Relaxed structures from a DFT study of Zn on Ga's site in GaAs (F-43m)

They can include metastable forms and reference structures, such as a clean host or a free molecule. Learned potentials proposed many of the starting structures, and made any amorphous part.

A periodic cell (As27Ga26Zn, charge -1), relaxed in r2SCAN with forces of up to 0.19 eV/Å left:
54
Lattice="-8.502 0 8.502 0 8.502 8.502 -8.502 8.502 0" pbc="T T T"
Zn -8.497 8.494 0.002
As -7.085 7.088 4.236
As -9.921 9.923 4.245
As -4.252 4.26 4.252
Ga -5.673 5.68 5.671
Ga -8.501 8.501 5.658
Ga -11.331 11.343 5.672
As -7.082 4.242 7.08
As -9.918 7.084 7.085
As -4.238 7.087 7.088
As -12.759 9.924 7.08
As -7.083 9.92 7.085
As -9.917 12.771 7.089
Ga -8.501 5.657 8.5
Ga -11.344 8.503 8.5
Ga -5.659 8.502 8.503
Ga -14.185 11.32 8.525
Ga -8.501 11.346 8.502
Ga -11.323 14.187 8.536
As -9.921 4.245 9.923
As -12.766 7.089 9.918
As -7.086 7.085 9.919
As -15.617 9.902 9.89
As -9.918 9.92 9.92
As -4.242 9.922 9.925
As -12.756 12.748 9.913
As -7.085 12.771 9.918
As -9.901 15.615 9.903
Ga -11.333 5.679 11.333
Ga -14.189 8.536 11.315
Ga -8.502 8.503 11.346
Ga -16.979 11.322 11.322
Ga -11.343 11.336 11.343
Ga -5.673 11.341 11.331
Ga -14.169 14.161 11.337
Ga -8.534 14.184 11.321
Ga -11.326 16.978 11.327
As -9.918 7.088 12.768
As -12.752 9.906 12.755
As -7.08 9.924 12.762
As -9.909 12.745 12.757
As -15.593 12.751 12.752
As -12.751 15.584 12.753
Ga -11.317 8.535 14.192
Ga -14.163 11.338 14.163
Ga -8.53 11.316 14.188
Ga -16.973 14.187 14.185
Ga -11.336 14.159 14.167
Ga -14.178 16.978 14.177
As -9.888 9.896 15.623
As -12.747 12.748 15.594
As -15.6 15.614 15.603
Ga -11.322 11.321 16.981
Ga -14.182 14.185 16.97

A periodic cell (As64Ga63Zn, charge -1), relaxed in r2SCAN:
128
Lattice="-11.336 0 11.336 0 11.336 11.336 -11.336 11.336 0" pbc="T T T"
Zn 0 0.001 0
As -4.25 4.252 4.25
As -7.086 7.088 4.25
As -9.921 9.922 4.239
As -12.752 12.753 4.239
Ga -5.668 5.671 5.668
Ga -8.509 8.51 5.661
Ga -11.337 11.337 5.658
Ga -14.164 14.166 5.662
As -7.086 4.252 7.086
As -9.918 7.086 7.084
As -4.25 7.088 7.086
As -12.753 9.92 7.083
As -7.085 9.919 7.085
As -15.587 12.756 7.084
As -9.92 12.753 7.083
As -12.755 15.589 7.085
Ga -8.508 5.663 8.508
Ga -11.338 8.502 8.501
Ga -5.662 8.51 8.509
Ga -14.172 11.336 8.5
Ga -8.501 11.339 8.501
Ga -17.01 14.166 8.508
Ga -11.335 14.173 8.501
Ga -14.164 17.012 8.509
As -9.921 4.241 9.92
As -12.753 7.083 9.919
As -7.085 7.086 9.918
As -15.589 9.92 9.919
As -9.919 9.919 9.919
As -4.24 9.922 9.921
As -18.432 12.753 9.92
As -12.754 12.754 9.918
As -7.083 12.753 9.92
As -15.587 15.589 9.917
As -9.92 15.59 9.92
As -12.751 18.434 9.921
Ga -11.336 5.66 11.336
Ga -14.172 8.502 11.334
Ga -8.501 8.502 11.338
Ga -17.014 11.337 11.335
Ga -11.336 11.337 11.336
Ga -5.659 11.337 11.337
Ga -14.171 14.173 11.337
Ga -8.501 14.173 11.335
Ga -17.004 17.005 11.34
Ga -11.336 17.015 11.336
Ga -19.852 14.157 11.364
Ga -14.156 19.853 11.365
As -21.267 12.741 12.74
As -18.418 15.59 12.75
As -12.74 21.269 12.74
As -12.751 4.24 12.751
As -15.588 7.086 12.754
As -9.919 7.083 12.753
As -18.433 9.922 12.751
As -12.753 9.919 12.753
As -7.083 9.92 12.753
As -15.589 12.753 12.752
As -9.918 12.754 12.754
As -4.24 12.753 12.752
As -12.752 15.59 12.752
As -7.085 15.589 12.755
As -15.589 18.42 12.75
As -9.921 18.434 12.751
Ga -14.164 5.663 14.164
Ga -17.011 8.51 14.163
Ga -11.335 8.502 14.172
Ga -14.171 11.339 14.171
Ga -8.501 11.336 14.172
Ga -19.853 11.365 14.156
Ga -22.644 14.157 14.156
Ga -17.008 14.172 14.171
Ga -11.338 14.173 14.172
Ga -5.662 14.165 14.164
Ga -19.836 17.001 14.172
Ga -14.172 17.008 14.172
Ga -8.508 17.012 14.164
Ga -17.001 19.837 14.172
Ga -11.365 19.853 14.156
Ga -14.157 22.645 14.156
As -12.754 7.086 15.588
As -15.588 9.919 15.587
As -9.919 9.92 15.59
As -18.419 12.751 15.589
As -12.752 12.753 15.589
As -7.084 12.756 15.588
As -21.258 15.589 15.589
As -15.587 15.587 15.586
As -9.917 15.589 15.587
As -18.421 18.422 15.587
As -12.75 18.419 15.589
As -15.589 21.259 15.589
Ga -14.164 8.51 17.011
Ga -17.004 11.341 17.004
Ga -11.336 11.337 17.014
Ga -19.837 14.172 17.001
Ga -14.172 14.172 17.008
Ga -8.508 14.166 17.01
Ga -22.668 17.005 17.004
Ga -17.004 17.004 17.004
Ga -11.34 17.005 17.004
Ga -19.836 19.837 17.008
Ga -14.172 19.837 17
Ga -17.004 22.669 17.004
As -12.751 9.922 18.433
As -15.589 12.751 18.419
As -9.92 12.753 18.432
As -18.422 15.587 18.422
As -12.75 15.589 18.419
As -21.258 18.42 18.419
As -15.587 18.422 18.422
As -18.419 21.259 18.419
Ga -17.001 14.172 19.837
Ga -19.837 17.009 19.837
Ga -14.172 17 19.837
Ga -17.008 19.837 19.836
Ga -14.156 11.365 19.853
Ga -11.364 14.157 19.852
Ga -22.644 19.853 19.852
Ga -19.851 22.645 19.851
As -12.74 12.741 21.268
As -15.589 15.589 21.258
As -18.419 18.42 21.258
As -21.267 21.269 21.267
Ga -14.156 14.157 22.644
Ga -19.852 19.853 22.644
Ga -17.004 17.005 22.668

A periodic cell (As27Ga26Zn, charge -1), relaxed in HSE06:
54
Lattice="-8.502 0 8.502 0 8.502 8.502 -8.502 8.502 0" pbc="T T T"
As -7.087 7.089 4.243
As -9.921 9.925 4.245
As -4.249 4.258 4.25
Ga -5.671 5.678 5.669
Ga -8.504 8.505 5.661
Ga -11.333 11.341 5.672
As -7.082 4.248 7.083
As -9.918 7.083 7.084
As -4.244 7.087 7.088
As -12.758 9.923 7.083
As -7.084 9.921 7.085
As -9.917 12.765 7.086
Ga -8.503 5.66 8.503
Ga -11.341 8.504 8.499
Ga -5.661 8.505 8.504
Ga -14.181 11.326 8.524
Ga -8.502 11.344 8.502
Ga -11.327 14.18 8.53
Zn -8.499 16.992 8.505
As -9.923 4.247 9.924
As -12.761 7.089 9.916
As -7.083 7.084 9.92
As -15.6 9.914 9.904
As -9.919 9.92 9.92
As -4.245 9.924 9.924
As -12.754 12.75 9.917
As -7.085 12.765 9.917
As -9.919 15.596 9.919
Ga -11.333 5.681 11.333
Ga -14.185 8.532 11.321
Ga -8.501 8.503 11.343
Ga -16.98 11.325 11.323
Ga -11.341 11.338 11.343
Ga -5.673 11.34 11.334
Ga -14.168 14.162 11.339
Ga -8.53 14.18 11.326
Ga -11.329 16.983 11.33
As -9.916 7.089 12.764
As -12.752 9.911 12.754
As -7.082 9.921 12.76
As -15.59 12.749 12.752
As -9.913 12.749 12.756
As -12.751 15.584 12.753
Ga -11.321 8.532 14.187
Ga -14.163 11.338 14.165
Ga -8.525 11.324 14.183
Ga -16.975 14.182 14.18
Ga -11.338 14.161 14.168
Ga -14.174 16.981 14.175
As -9.9 9.909 15.605
As -12.749 12.748 15.593
As -15.587 15.598 15.588
Ga -11.322 11.323 16.981
Ga -14.179 14.182 16.974

A periodic cell (As27Ga26Zn, net moment 1 μB), relaxed in HSE06:
54
Lattice="-8.502 0 8.502 0 8.502 8.502 -8.502 8.502 0" pbc="T T T"
Zn -8.499 8.497 0.003
Ga -2.826 0 2.827
Ga -5.671 2.844 2.833
As -4.25 4.253 4.25
As -7.086 7.084 4.245
As -9.917 9.92 4.247
Ga -2.833 2.845 5.669
Ga -11.335 5.669 5.67
Ga -5.671 5.682 5.668
Ga -14.176 8.501 5.675
Ga -8.502 8.508 5.663
As -7.083 4.244 7.084
As -9.916 7.082 7.086
As -4.246 7.083 7.086
As -12.756 9.919 7.087
As -7.083 9.917 7.085
As -9.918 12.754 7.085
Ga -8.502 5.666 8.503
Ga -11.339 8.507 8.502
Ga -5.663 8.508 8.502
Ga -14.183 11.336 8.524
Ga -8.502 11.345 8.502
Ga -11.332 14.182 8.521
As -9.921 4.243 9.922
As -12.758 7.085 9.918
As -7.085 7.082 9.919
As -15.6 9.903 9.905
As -9.919 9.917 9.921
As -4.247 9.92 9.919
As -12.754 12.746 9.92
As -7.085 12.755 9.918
As -9.921 15.578 9.92
Ga -11.334 5.684 11.334
Ga -5.668 5.67 11.336
Ga -14.182 8.534 11.324
Ga -8.502 8.507 11.341
Ga -16.98 11.335 11.322
Ga -11.341 11.34 11.343
Ga -8.523 14.182 11.331
As -9.918 7.084 12.76
As -12.751 9.906 12.754
As -7.086 9.918 12.758
As -15.586 12.745 12.752
As -9.917 12.745 12.757
As -12.751 15.578 12.754
Ga -11.323 8.534 14.184
Ga -14.163 11.34 14.165
Ga -8.525 11.333 14.185
Ga -16.983 14.184 14.174
As -9.901 9.898 15.604
As -12.748 12.744 15.59
As -15.585 15.58 15.585
Ga -11.321 11.332 16.981
Ga -14.174 14.183 16.983

A periodic cell (As27Ga26Zn, charge -1), relaxed in DD-RSH-CAM:
54
Lattice="-8.502 0 8.502 0 8.502 8.502 -8.502 8.502 0" pbc="T T T"
As -7.087 7.088 4.242
As -9.922 9.926 4.246
As -4.249 4.258 4.25
Ga -2.831 2.84 5.672
Ga -5.67 5.678 5.668
Ga -8.504 8.505 5.66
As -7.081 4.249 7.082
As -9.918 7.084 7.084
As -4.243 7.087 7.088
As -12.757 9.924 7.082
As -7.084 9.921 7.085
As -9.917 12.766 7.086
Ga -8.503 5.659 8.503
Ga -11.342 8.504 8.499
Ga -5.661 8.505 8.504
Ga -14.18 11.328 8.524
Ga -8.502 11.344 8.502
Ga -11.329 14.179 8.53
Zn -8.499 16.99 8.505
As -9.923 4.248 9.924
As -12.761 7.089 9.916
As -7.084 7.084 9.92
As -15.596 9.919 9.907
As -9.919 9.92 9.92
As -4.246 9.925 9.925
As -12.754 12.75 9.917
As -7.085 12.765 9.917
As -9.925 15.591 9.925
Ga -11.334 5.681 11.334
Ga -14.184 8.533 11.321
Ga -8.501 8.503 11.343
Ga -16.981 11.327 11.325
Ga -11.341 11.337 11.342
Ga -5.673 11.341 11.334
Ga -14.169 14.162 11.338
Ga -8.53 14.179 11.327
Ga -11.331 16.984 11.332
As -9.917 7.089 12.764
As -12.752 9.911 12.754
As -7.081 9.922 12.76
As -15.59 12.749 12.752
As -9.914 12.749 12.757
As -12.751 15.583 12.753
Ga -11.322 8.532 14.187
Ga -14.163 11.337 14.165
Ga -8.525 11.324 14.183
Ga -16.975 14.181 14.179
Ga -11.337 14.16 14.168
Ga -14.172 16.982 14.173
As -9.904 9.913 15.602
As -12.749 12.748 15.593
As -15.581 15.594 15.581
Ga -11.323 11.324 16.982
Ga -14.177 14.181 16.974

A periodic cell (As27Ga26Zn, net moment 1 μB), relaxed in DD-RSH-CAM:
54
Lattice="-8.502 0 8.502 0 8.502 8.502 -8.502 8.502 0" pbc="T T T"
Ga -2.829 0.001 2.829
Ga -5.671 2.845 2.833
As -4.25 4.253 4.25
As -7.086 7.084 4.245
As -9.917 9.921 4.247
Ga -5.672 0 5.673
Ga -2.833 2.845 5.669
Ga -11.334 5.669 5.67
Ga -5.671 5.682 5.668
Ga -8.501 8.508 5.663
As -7.082 4.245 7.083
As -9.916 7.083 7.087
As -4.246 7.083 7.085
As -12.756 9.92 7.087
As -7.084 9.917 7.085
As -9.918 12.755 7.085
Ga -8.502 5.665 8.503
Ga -11.34 8.507 8.502
Ga -5.663 8.508 8.502
Ga -14.181 11.337 8.524
Ga -8.502 11.345 8.502
Ga -11.334 14.18 8.521
Zn -8.499 16.995 8.505
As -9.922 4.244 9.923
As -12.758 7.085 9.918
As -7.085 7.083 9.918
As -15.596 9.907 9.908
As -9.919 9.917 9.921
As -4.247 9.921 9.919
As -12.755 12.745 9.921
As -7.085 12.756 9.918
As -9.928 15.574 9.927
Ga -11.334 5.684 11.334
Ga -5.669 5.67 11.336
Ga -14.182 8.535 11.324
Ga -8.502 8.507 11.341
Ga -16.98 11.336 11.323
Ga -11.34 11.34 11.343
Ga -8.523 14.181 11.333
As -9.918 7.084 12.76
As -12.751 9.906 12.754
As -7.086 9.919 12.758
As -15.585 12.745 12.752
As -9.917 12.745 12.758
As -12.751 15.578 12.754
Ga -11.324 8.534 14.184
Ga -14.163 11.34 14.166
Ga -8.525 11.333 14.184
Ga -16.983 14.182 14.173
As -9.904 9.902 15.601
As -12.748 12.744 15.589
As -15.578 15.575 15.578
Ga -11.322 11.332 16.982
Ga -14.172 14.181 16.983
